Relaxed structures: Mg2AgAlSe4

Films of Mg2AgAlSe4 with (100) faces were cut to different thicknesses. Each has the bulk's composition, and bare surfaces. Indices refer to the conventional cell of the ordered crystal (I-42m). On the tetragonal axes of the simpler crystal in which Al and Ag aren't told apart, (100) is of the type {110}. The in-plane lattice was held at the bulk's, and all atoms relaxed.

Mg2AgAlSe4 (I-42m), relaxed in HSE06 (VASP):
{"group": "I-42m", "cell": {"a": 5.994, "c": 11.356}, "sites": [["Ag", "2a", 0, 0, 0], ["Al", "2b", 0, 0, 0.5], ["Mg", "4d", 0, 0.5, 0.25], ["Se", "8i", 0.2294, 0.2294, 0.6227]]}

The (100) surface of Mg2AgAlSe4 (I-42m), 5.9 Å film, relaxed in HSE06 (VASP):
16
Lattice="11.3544 0 0 0 5.9945 0 0 0 18.7452" pbc="T T F"
Se 9.971 1.652 6.294
Se 1.384 4.343 6.294
Al 0 2.997 7.544
Mg 9.069 0.267 8.044
Mg 2.286 5.727 8.044
Ag 5.677 2.997 8.613
Se 1.452 1.829 9.257
Se 9.902 4.165 9.257
Se 7.13 1.168 9.488
Se 4.225 4.827 9.488
Ag 0 0 10.132
Mg 3.392 2.73 10.701
Mg 7.963 3.264 10.701
Al 5.677 0 11.201
Se 4.293 1.346 12.452
Se 7.061 4.649 12.452

The (100) surface of Mg2AgAlSe4 (I-42m), 5.9 Å film, relaxed in PBEsol (VASP):
16
Lattice="11.3758 0 0 0 5.9413 0 0 0 18.7452" pbc="T T F"
Se 10.005 1.62 6.238
Se 1.371 4.321 6.238
Al 0 2.971 7.51
Mg 9.102 0.266 8.02
Mg 2.274 5.676 8.02
Ag 5.688 2.971 8.815
Se 1.465 1.847 9.246
Se 9.911 4.095 9.246
Se 7.153 1.124 9.499
Se 4.223 4.817 9.499
Ag 0 0 9.93
Mg 3.414 2.705 10.725
Mg 7.962 3.236 10.725
Al 5.688 0 11.235
Se 4.317 1.351 12.507
Se 7.058 4.59 12.507

The (100) surface of Mg2AgAlSe4 (I-42m), 5.9 Å film, relaxed in r2SCAN (VASP):
16
Lattice="11.3288 0 0 0 5.987 0 0 0 18.7452" pbc="T T F"
Se 9.944 1.64 6.27
Se 1.385 4.347 6.27
Al 0 2.993 7.511
Mg 9.033 0.265 8.025
Mg 2.296 5.722 8.025
Ag 5.664 2.993 8.74
Se 1.466 1.843 9.226
Se 9.863 4.144 9.226
Se 7.13 1.15 9.519
Se 4.198 4.837 9.519
Ag 0 0 10.005
Mg 3.369 2.728 10.72
Mg 7.96 3.259 10.72
Al 5.664 0 11.234
Se 4.28 1.353 12.475
Se 7.049 4.634 12.475

The (100) surface of Mg2AgAlSe4 (I-42m), 8.9 Å film, relaxed in HSE06 (VASP):
24
Lattice="11.3544 0 0 0 5.9945 0 0 0 21.7168" pbc="T T F"
Se 9.861 1.787 6.252
Se 1.494 4.207 6.252
Al 0 2.997 7.535
Mg 9.182 0.285 7.988
Mg 2.173 5.71 7.988
Ag 5.677 2.997 8.643
Se 1.318 1.691 9.22
Se 10.036 4.303 9.22
Se 7.198 1.236 9.472
Se 4.157 4.759 9.472
Ag 0 0 10.858
Al 5.677 0 10.858
Mg 2.762 2.997 10.858
Mg 8.592 2.997 10.858
Se 4.157 1.236 12.245
Se 7.198 4.759 12.245
Se 10.036 1.691 12.497
Se 1.318 4.303 12.497
Ag 5.677 2.997 13.074
Mg 2.173 0.285 13.729
Mg 9.182 5.71 13.729
Al 0 2.997 14.182
Se 1.494 1.787 15.465
Se 9.861 4.207 15.465

The (100) surface of Mg2AgAlSe4 (I-42m), 8.9 Å film, relaxed in PBEsol (VASP):
24
Lattice="11.3758 0 0 0 5.9413 0 0 0 21.7168" pbc="T T F"
Se 9.884 1.792 6.231
Se 1.492 4.149 6.231
Al 0 2.971 7.555
Mg 9.253 0.271 7.972
Mg 2.123 5.67 7.972
Ag 5.688 2.971 8.921
Se 1.293 1.674 9.264
Se 10.083 4.267 9.264
Se 7.237 1.191 9.449
Se 4.139 4.75 9.449
Ag 0 0 10.858
Al 5.688 0 10.858
Mg 2.801 2.971 10.858
Mg 8.575 2.971 10.858
Se 4.139 1.191 12.267
Se 7.237 4.75 12.267
Se 10.083 1.674 12.453
Se 1.293 4.267 12.453
Ag 5.688 2.971 12.796
Mg 2.123 0.271 13.745
Mg 9.253 5.67 13.745
Al 0 2.971 14.162
Se 1.492 1.792 15.486
Se 9.884 4.149 15.486

The (100) surface of Mg2AgAlSe4 (I-42m), 8.9 Å film, relaxed in r2SCAN (VASP):
24
Lattice="11.3288 0 0 0 5.987 0 0 0 21.7168" pbc="T T F"
Se 9.841 1.786 6.244
Se 1.488 4.201 6.244
Al 0 2.993 7.536
Mg 9.153 0.269 7.963
Mg 2.176 5.718 7.963
Ag 5.664 2.993 8.767
Se 1.316 1.687 9.221
Se 10.013 4.3 9.221
Se 7.198 1.219 9.472
Se 4.131 4.768 9.472
Ag 0 0 10.858
Al 5.664 0 10.858
Mg 2.75 2.993 10.858
Mg 8.578 2.993 10.858
Se 4.131 1.219 12.245
Se 7.198 4.768 12.245
Se 10.013 1.687 12.496
Se 1.316 4.3 12.496
Ag 5.664 2.993 12.949
Mg 2.176 0.269 13.754
Mg 9.153 5.718 13.754
Al 0 2.993 14.181
Se 1.488 1.786 15.473
Se 9.841 4.201 15.473

The (100) surface of Mg2AgAlSe4 (I-42m), 11.9 Å film, relaxed in HSE06 (VASP):
32
Lattice="11.3544 0 0 0 5.9945 0 0 0 24.6884" pbc="T T F"
Se 9.887 1.754 6.228
Se 1.468 4.24 6.228
Al 0 2.997 7.504
Mg 9.163 0.274 7.966
Mg 2.191 5.721 7.966
Ag 5.677 2.997 8.747
Se 1.345 1.722 9.192
Se 10.009 4.273 9.192
Se 7.208 1.196 9.477
Se 4.146 4.799 9.477
Ag 0 0 10.7
Mg 2.802 2.998 10.841
Mg 8.552 2.997 10.841
Al 5.677 0 10.905
Se 4.311 1.433 12.234
Se 7.043 4.562 12.234
Se 9.988 1.564 12.455
Se 1.366 4.43 12.455
Mg 2.875 0 13.847
Mg 8.48 0 13.847
Al 0 2.997 13.783
Ag 5.677 2.997 13.989
Se 1.531 1.801 15.211
Se 9.823 4.193 15.211
Se 7.022 1.275 15.497
Se 4.332 4.719 15.497
Ag 0 0 15.941
Mg 3.486 2.723 16.722
Mg 7.869 3.271 16.722
Al 5.677 0 17.184
Se 4.21 1.243 18.461
Se 7.145 4.752 18.461

The (100) surface of Mg2AgAlSe4 (I-42m), 11.9 Å film, relaxed in PBEsol (VASP):
32
Lattice="11.3758 0 0 0 5.9413 0 0 0 24.6884" pbc="T T F"
Se 9.915 1.731 6.208
Se 1.461 4.21 6.208
Al 0 2.971 7.502
Mg 9.229 0.29 7.998
Mg 2.147 5.652 7.998
Ag 5.688 2.971 9.03
Se 1.344 1.726 9.218
Se 10.032 4.215 9.218
Se 7.231 1.15 9.503
Se 4.144 4.792 9.503
Ag 0 0 10.624
Mg 2.833 2.976 10.864
Mg 8.542 2.966 10.864
Al 5.688 0 10.964
Se 4.35 1.466 12.299
Se 7.025 4.475 12.299
Se 10.038 1.505 12.389
Se 1.337 4.437 12.389
Al 0 2.971 13.724
Mg 2.854 0.005 13.825
Mg 8.521 5.936 13.825
Ag 5.688 2.971 14.064
Se 1.544 1.821 15.186
Se 9.832 4.12 15.186
Se 7.032 1.244 15.47
Se 4.344 4.697 15.47
Ag 0 0 15.658
Mg 3.541 2.681 16.69
Mg 7.835 3.26 16.69
Al 5.688 0 17.186
Se 4.227 1.239 18.48
Se 7.149 4.702 18.48

The (100) surface of Mg2AgAlSe4 (I-42m), 11.9 Å film, relaxed in r2SCAN (VASP):
32
Lattice="11.3288 0 0 0 5.987 0 0 0 24.6884" pbc="T T F"
Se 9.872 1.741 6.22
Se 1.457 4.245 6.22
Al 0 2.993 7.498
Mg 9.134 0.265 7.955
Mg 2.195 5.722 7.955
Ag 5.664 2.993 8.862
Se 1.358 1.73 9.186
Se 9.971 4.257 9.186
Se 7.201 1.177 9.485
Se 4.128 4.81 9.485
Ag 0 0 10.649
Mg 2.799 3.001 10.849
Mg 8.529 2.986 10.849
Al 5.664 0 10.922
Se 4.312 1.447 12.249
Se 7.017 4.54 12.249
Se 9.977 1.546 12.439
Se 1.352 4.441 12.439
Mg 2.865 0.007 13.84
Al 0 2.993 13.767
Mg 8.464 5.98 13.84
Ag 5.664 2.993 14.04
Se 1.536 1.816 15.203
Se 9.792 4.171 15.203
Se 7.023 1.263 15.502
Se 4.306 4.724 15.502
Ag 0 0 15.826
Mg 3.469 2.728 16.734
Mg 7.86 3.258 16.734
Al 5.664 0 17.19
Se 4.208 1.252 18.469
Se 7.121 4.735 18.469

The (100) surface of Mg2AgAlSe4 (I-42m), 14.9 Å film, relaxed in HSE06 (VASP):
40
Lattice="11.3544 0 0 0 5.9945 0 0 0 27.66" pbc="T T F"
Se 9.872 1.776 6.221
Se 1.483 4.218 6.221
Al 0 2.997 7.503
Mg 9.171 0.277 7.952
Mg 2.183 5.718 7.952
Ag 5.677 2.997 8.704
Se 1.319 1.699 9.192
Se 10.035 4.296 9.192
Se 7.208 1.205 9.451
Se 4.146 4.79 9.451
Ag 0 0 10.781
Mg 2.795 2.986 10.811
Mg 8.56 3.008 10.811
Al 5.677 0 10.867
Se 4.291 1.403 12.204
Se 7.063 4.592 12.204
Se 9.961 1.614 12.458
Se 1.393 4.38 12.458
Mg 2.839 0 13.83
Mg 8.515 0 13.83
Al 0 2.997 13.83
Ag 5.677 2.997 13.83
Se 1.393 1.614 15.202
Se 9.961 4.38 15.202
Se 7.063 1.403 15.456
Se 4.291 4.592 15.456
Al 5.677 0 16.793
Mg 2.795 3.008 16.849
Mg 8.56 2.986 16.849
Ag 0 0 16.879
Se 4.146 1.205 18.209
Se 7.208 4.79 18.209
Se 10.035 1.699 18.468
Se 1.319 4.296 18.468
Ag 5.677 2.997 18.956
Mg 2.183 0.277 19.708
Mg 9.171 5.718 19.708
Al 0 2.997 20.157
Se 1.483 1.776 21.439
Se 9.872 4.218 21.439

The (100) surface of Mg2AgAlSe4 (I-42m), 14.9 Å film, relaxed in PBEsol (VASP):
40
Lattice="11.3758 0 0 0 5.9413 0 0 0 27.66" pbc="T T F"
Se 9.888 1.775 6.22
Se 1.487 4.166 6.22
Al 0 2.971 7.53
Mg 9.233 0.277 7.974
Mg 2.143 5.664 7.974
Ag 5.688 2.971 8.979
Se 1.299 1.686 9.246
Se 10.077 4.255 9.246
Se 7.235 1.162 9.468
Se 4.14 4.779 9.468
Ag 0 0 10.778
Mg 2.812 2.972 10.833
Mg 8.564 2.969 10.833
Al 5.688 0 10.911
Se 4.309 1.418 12.249
Se 7.067 4.523 12.249
Se 10.005 1.573 12.437
Se 1.37 4.368 12.437
Mg 2.832 0 13.83
Mg 8.544 0 13.83
Al 0 2.971 13.83
Ag 5.688 2.971 13.83
Se 1.37 1.573 15.223
Se 10.005 4.368 15.223
Se 7.067 1.418 15.411
Se 4.309 4.523 15.411
Al 5.688 0 16.749
Mg 2.812 2.969 16.827
Mg 8.564 2.972 16.827
Ag 0 0 16.882
Se 4.14 1.162 18.192
Se 7.235 4.779 18.192
Se 10.077 1.686 18.414
Se 1.299 4.255 18.414
Ag 5.688 2.971 18.681
Mg 2.143 0.277 19.686
Mg 9.233 5.664 19.686
Al 0 2.971 20.13
Se 1.487 1.775 21.44
Se 9.888 4.166 21.44

The (100) surface of Mg2AgAlSe4 (I-42m), 14.9 Å film, relaxed in r2SCAN (VASP):
40
Lattice="11.3288 0 0 0 5.987 0 0 0 27.66" pbc="T T F"
Se 9.852 1.77 6.216
Se 1.477 4.217 6.216
Al 0 2.993 7.502
Mg 9.141 0.264 7.936
Mg 2.188 5.723 7.936
Ag 5.664 2.993 8.813
Se 1.325 1.701 9.192
Se 10.004 4.286 9.192
Se 7.201 1.187 9.456
Se 4.127 4.799 9.456
Ag 0 0 10.756
Mg 2.787 2.989 10.815
Mg 8.542 2.998 10.815
Al 5.664 0 10.879
Se 4.28 1.407 12.212
Se 7.049 4.58 12.212
Se 9.946 1.605 12.453
Se 1.382 4.381 12.453
Mg 2.827 0 13.83
Mg 8.501 0 13.83
Al 0 2.993 13.83
Ag 5.664 2.993 13.83
Se 1.382 1.605 15.207
Se 9.946 4.381 15.207
Se 7.049 1.407 15.448
Se 4.28 4.58 15.448
Al 5.664 0 16.781
Mg 2.787 2.998 16.845
Mg 8.542 2.989 16.845
Ag 0 0 16.904
Se 4.127 1.187 18.204
Se 7.201 4.799 18.204
Se 10.004 1.701 18.468
Se 1.325 4.286 18.468
Ag 5.664 2.993 18.847
Mg 2.188 0.264 19.724
Mg 9.141 5.723 19.724
Al 0 2.993 20.158
Se 1.477 1.77 21.444
Se 9.852 4.217 21.444
